Relaxed structures from a DFT study of interstitial F in BaTiO3 (P4mm)

They can include metastable forms and reference structures, such as a clean host or a free molecule. Learned potentials proposed many of the starting structures, and made any amorphous part.

A periodic cell (Ba12FO36Ti12, charge +3), relaxed in DD-RSH-CAM:
61
Lattice="-3.972 -7.944 -4.1134 3.972 -7.944 4.1134 -7.944 3.972 4.1134" pbc="T T T"
Ba -3.922 -7.895 -4.051
Ti -5.824 -5.859 -2.106
O -1.974 -11.971 -1.967
O -4.025 -9.958 -1.957
O -5.946 -8.026 -1.953
O -1.976 -7.933 -1.985
O -7.946 -5.96 -1.959
O -3.954 -5.94 -1.986
Ba -3.93 -11.926 0.005
Ba -7.927 -7.966 0.026
Ba -3.896 -7.956 -0.021
O -5.915 -5.97 0.025
Ba -7.891 -3.955 0.013
O -5.929 -9.952 0.132
Ba -0.091 -7.811 0.053
Ba -3.969 -3.977 0.082
Ba 0.036 -3.973 0.066
O -1.946 -13.908 0.187
O -1.932 -9.931 0.153
O -9.924 -5.948 0.175
O -1.996 -5.914 0.206
O -2.013 -2.009 0.185
O -5.922 -2.06 0.304
Ti -5.84 -6.079 1.803
Ti -2.029 -9.888 1.932
Ti -5.974 -9.994 1.98
Ti -9.81 -5.928 1.967
Ti -1.961 -5.885 2
Ti -9.838 -2 1.955
O -1.941 -11.938 2.129
O 2.031 -11.801 2.109
O -7.871 -9.938 2.141
O -3.906 -9.945 2.123
O -5.931 -7.915 2.103
O -7.987 -5.991 2.053
O -3.995 -5.998 2.123
Ti -5.861 -1.967 2.088
O -5.924 -11.874 2.165
O 0.029 -9.921 2.217
O -1.955 -8.003 2.156
O 2.02 -8.025 2.207
O 0.018 -5.985 2.171
O -5.97 -4.063 2.226
O -1.991 -4.05 2.197
O -7.992 -1.971 2.187
O -4.009 -2.023 2.23
Ti -1.89 -1.902 2.16
O -5.944 0.002 2.202
Ti 1.793 -9.844 2.481
O -6.264 -5.708 3.796
Ba -3.812 -8.079 4.106
Ba -7.939 -7.981 4.1
Ba -0.019 -7.873 4.208
Ba -3.906 -3.947 4.16
O -5.909 -9.902 4.28
O -5.951 -2.019 4.337
O -2.005 -5.969 4.384
O -5.527 -6.191 4.663
Ti -5.972 -1.936 6.133
Ti -1.805 -5.974 6.169
F -3.89 -5.926 6.446

A periodic cell (Ba12FO36Ti12, charge +2, net moment 1 μB), relaxed in DD-RSH-CAM:
61
Lattice="-3.972 -7.944 -4.1134 3.972 -7.944 4.1134 -7.944 3.972 4.1134" pbc="T T T"
Ba -3.907 -7.883 -4.035
Ti -5.839 -5.87 -2.098
O -1.975 -11.985 -1.955
O -4.027 -9.963 -1.95
O -5.945 -8.024 -1.953
O -1.971 -7.979 -1.968
O -7.943 -5.953 -1.958
O -3.968 -5.963 -1.973
O -1.956 -3.976 -1.885
Ba -0.023 -11.953 -0.006
Ba -3.933 -11.926 0.019
Ba -3.891 -7.951 -0.016
Ba -0.056 -7.851 0.028
O -5.93 -5.977 0.031
Ba -7.908 -3.947 0.009
O -5.934 -9.942 0.131
Ba -3.962 -4.003 0.069
Ba 0.057 -3.982 0.068
O -1.952 -13.916 0.198
O -1.926 -9.936 0.19
O -1.972 -5.958 0.219
O -9.925 -5.94 0.164
O -5.925 -1.994 0.208
O -1.992 -2.013 0.184
Ti -5.87 -6.064 1.817
Ti -5.981 -9.992 1.974
Ti -2.037 -9.891 1.977
O -7.976 -5.98 2.036
Ti -9.81 -5.884 1.959
Ti -1.949 -5.906 2.004
Ti -5.883 -2.084 2.002
Ti -9.837 -1.881 1.98
O -1.946 -11.941 2.143
O -7.88 -9.935 2.147
O -3.916 -9.929 2.13
O -5.932 -7.909 2.082
O -4.012 -5.973 2.126
O -5.958 -3.949 2.103
Ti -1.898 -1.912 2.141
O -5.933 -11.845 2.167
O 0.046 -9.946 2.223
O -1.952 -7.992 2.167
O 2.011 -8.037 2.241
O 0.018 -5.991 2.179
O -1.985 -4.05 2.187
O -7.962 -1.971 2.169
O -3.998 -2.006 2.183
O -5.953 0.06 2.185
Ti 1.81 -9.869 2.463
O -6.328 -5.871 3.845
Ba -3.828 -8.044 4.102
Ba -3.906 -3.925 4.126
Ba -3.977 -0.027 4.122
Ba -0.019 -7.886 4.214
O -5.917 -9.869 4.298
O -2.012 -5.949 4.357
O -5.951 -2.034 4.353
O -5.398 -6.063 4.687
Ti -5.967 -1.938 6.141
Ti -1.815 -6.015 6.158
F -3.883 -5.926 6.49

A periodic cell (Ba12FO36Ti12, charge +1), relaxed in DD-RSH-CAM:
61
Lattice="-3.972 -7.944 -4.1134 3.972 -7.944 4.1134 -7.944 3.972 4.1134" pbc="T T T"
Ti -5.903 -6.03 -2.23
O -4.048 -5.986 -2.112
O -2.048 -4.065 -2.095
O -6.001 -7.907 -2.042
F -2.232 -6.033 -0.267
Ba -4.021 -7.988 -0.08
Ba -7.965 -3.998 -0.096
Ba -4.012 -4.011 -0.081
Ba -3.964 -11.889 -0.009
O -1.994 -13.903 0.099
O -5.978 -9.925 0.109
O -2.022 -9.921 0.14
O -5.988 -5.965 0.097
O -5.994 -2.008 0.117
O -2.036 -2.037 0.139
O -0.585 -5.941 1.303
Ti -10.03 -5.936 1.839
Ti -9.953 -1.957 1.827
Ti -5.92 -9.989 1.916
Ti -1.962 -9.993 1.93
Ti -6.081 -6.04 1.893
Ti -5.994 -2.086 1.901
Ti -2.051 -2.104 1.934
O -9.917 -7.945 2.046
O -7.952 -5.97 2.021
O -3.989 -5.948 2.048
O -9.972 -4.06 2.004
O -8.009 -2.013 2.049
O -0.001 -2.022 2.046
O -2.03 -11.889 2.085
O -4.051 -9.939 2.082
O -0.068 -9.94 2.082
O 1.972 -8.018 2.058
O -5.988 -7.915 2.068
O -5.994 -3.94 2.078
O -2.067 -3.932 2.141
O -4.021 -1.983 2.086
O -6.018 0.05 2.058
O -2.079 -7.928 2.162
Ti -2.199 -6.067 2.303
O 0.189 -5.997 2.468
Ba -7.97 -7.929 4.037
Ba -7.999 -4.029 3.989
Ba -7.997 0.033 3.956
Ba -3.979 -0.019 4.005
O -6.005 -9.961 4.146
Ba -4.056 -8.004 4.092
Ba 0.001 -8.039 4.121
Ba -4.039 -3.95 4.081
O -6.013 1.967 4.128
O -6.013 -5.962 4.193
O -2.1 -5.965 4.156
O -5.981 -1.983 4.238
Ti -5.963 -5.881 5.99
Ti -5.836 -1.895 6.022
Ti -1.976 -6.019 6.107
O -4.063 -5.982 6.164
O -0.125 -5.958 6.151
O -2.047 -3.967 6.163
O -4.002 -1.993 6.195
Ba -4.024 -3.998 8.132

A periodic cell (Ba12FO36Ti12, net moment 1 μB), relaxed in DD-RSH-CAM:
61
Lattice="-3.972 -7.944 -4.1134 3.972 -7.944 4.1134 -7.944 3.972 4.1134" pbc="T T T"
Ti -5.911 -6.022 -2.231
O -3.949 -9.948 -2.058
O -4.021 -6.003 -2.117
O -2.013 -4.104 -2.075
O -5.98 -7.945 -2.015
F -2.035 -6.539 -0.494
Ba -7.938 -4.012 -0.095
Ba -4.056 -3.993 -0.084
Ba -3.971 -11.903 -0.007
Ba -4.031 -8.008 -0.036
O -2 -13.944 0.098
O -1.982 -9.921 0.125
O -5.943 -5.991 0.137
O -5.954 -2.004 0.094
O -5.964 -9.852 0.184
O -2.009 -2.057 0.164
O -1.97 -4.925 0.887
Ti -9.965 -5.912 1.839
O -9.922 -4.134 1.811
Ti -9.917 -1.944 1.798
Ti -2.028 -10 1.917
Ti -5.993 -6.035 1.936
Ti 1.869 -5.904 1.946
Ti -5.954 -2.056 1.89
Ti -6.054 -9.978 1.969
O -7.973 -2.017 1.993
Ti -2 -2.008 1.952
O -5.973 0.001 2.044
O -1.995 -11.933 2.056
O -7.928 -9.964 2.094
O 0.006 -9.965 2.099
O -3.908 -9.934 2.091
O 1.972 -8.043 2.106
O -5.965 -7.929 2.123
O -1.985 -7.895 2.081
O -7.944 -6.002 2.059
O 1.972 -4.051 2.078
O -5.972 -3.959 2.076
O -4.027 -1.966 2.087
O -4.015 1.96 2.067
O -3.997 -6.008 2.194
O 0.04 -6.027 2.198
Ti -2.072 -6.063 2.299
O -2.027 -3.772 2.518
Ba -7.986 -7.942 4.025
Ba -7.936 -4.01 4.036
Ba -7.886 -0.001 3.98
O -5.969 -9.956 4.101
Ba -4.01 -7.984 4.085
Ba 0.013 -8.007 4.095
Ba -4.05 -3.955 4.119
Ba -3.99 -0.041 4.058
O -5.957 1.89 4.107
O -6.004 -5.978 4.238
O -2 -5.992 4.198
O -6.013 -2.02 4.247
Ti -5.996 -5.912 6.03
Ti -1.963 -6.017 6.115
O -3.994 -6.003 6.183
O -1.994 -3.993 6.185
Ba -3.999 -4.016 8.131

A periodic cell (Ba12FO36Ti12, charge -1), relaxed in DD-RSH-CAM:
61
Lattice="-3.972 -7.944 -4.1134 3.972 -7.944 4.1134 -7.944 3.972 4.1134" pbc="T T T"
Ti -5.927 -5.985 -2.21
O -3.994 -5.978 -2.098
O -2.017 -4.062 -2.058
O -3.956 -9.93 -2.042
O -5.973 -7.914 -1.992
F -2.023 -7.06 -0.797
Ba -7.888 -3.981 -0.113
Ba -3.955 -11.869 0.01
Ba -4.09 -7.969 0.043
Ba -4.017 -3.972 -0.047
O -1.991 -13.931 0.111
O -1.983 -9.878 0.15
O -5.95 -2.002 0.127
O -5.969 -9.868 0.215
O -5.942 -5.953 0.155
O -2.01 -2.075 0.188
O -2.018 -5.379 0.584
O -9.931 -4.195 1.42
Ti -9.941 -5.901 1.752
Ti -9.935 -1.938 1.806
Ti -2.004 -9.893 1.927
Ti -5.959 -2.005 1.915
Ti -6.029 -9.962 2.014
Ti -5.982 -5.974 1.957
Ti 1.908 -5.882 1.981
O -7.987 -1.997 2.02
Ti -1.982 -2.039 1.993
O -5.981 -0.037 2.043
O -5.973 -11.922 2.134
O -1.98 -11.932 2.063
O -7.934 -9.953 2.119
O -0.007 -9.95 2.122
O -3.935 -9.92 2.113
O 1.955 -8.038 2.119
O -5.981 -7.896 2.125
O -1.991 -7.912 2.122
O -7.977 -5.974 2.062
O 1.982 -4.063 2.113
O -5.992 -3.957 2.119
O -4.017 -1.975 2.123
O -3.995 1.971 2.085
O 0.031 -5.968 2.214
O -4.037 -5.936 2.227
Ti -2.028 -5.91 2.166
O -1.999 -3.804 2.453
Ba -7.96 -0.031 4.042
O -5.973 -9.867 4.112
Ba 0.004 -7.974 4.101
Ba -7.995 -7.905 4.051
Ba -3.98 -7.937 4.073
Ba -7.879 -3.981 4.125
Ba -4.022 -3.943 4.131
Ba -3.972 -0.034 4.064
O -5.966 1.726 4.059
O -6.013 -5.97 4.257
O -2.001 -5.945 4.286
O -6.007 -2.002 4.279
Ti -5.982 -5.938 6.048
Ti -1.969 -6.009 6.107
O -4.023 -6.001 6.212
Ba -4.048 -4.009 8.138
